Relaxed structures: Ga3AlO6

In Ga3AlO6, every O atom was replaced by S or Se. Each began in the structure of Ga3AlO6, and the atoms and the lattice relaxed within its symmetry.

Ga3AlO6 (R3), relaxed in PBEsol (VASP):
{"group": "R3", "cell": {"a": 4.948, "c": 13.342}, "sites": [["Al", "3a", 0, 0, 0.3504], ["Ga", "3a", 0, 0, 0.1407], ["Ga", "3a", 0, 0, 0.6448], ["Ga", "3a", 0, 0, 0.8556], ["O", "9b", 0.031, 0.3503, 0.4167], ["O", "9b", 0.0375, 0.6709, 0.9195]]}

Ga3AlSe6 (R3), relaxed in r2SCAN (VASP):
{"group": "R3", "cell": {"a": 6.479, "c": 17.565}, "sites": [["Al", "3a", 0, 0, 0.6514], ["Ga", "3a", 0, 0, 0.145], ["Ga", "3a", 0, 0, 0.3508], ["Ga", "3a", 0, 0, 0.8571], ["Se", "9b", 0.0075, 0.3086, 0.2495], ["Se", "9b", 0.034, 0.6684, 0.4157]]}
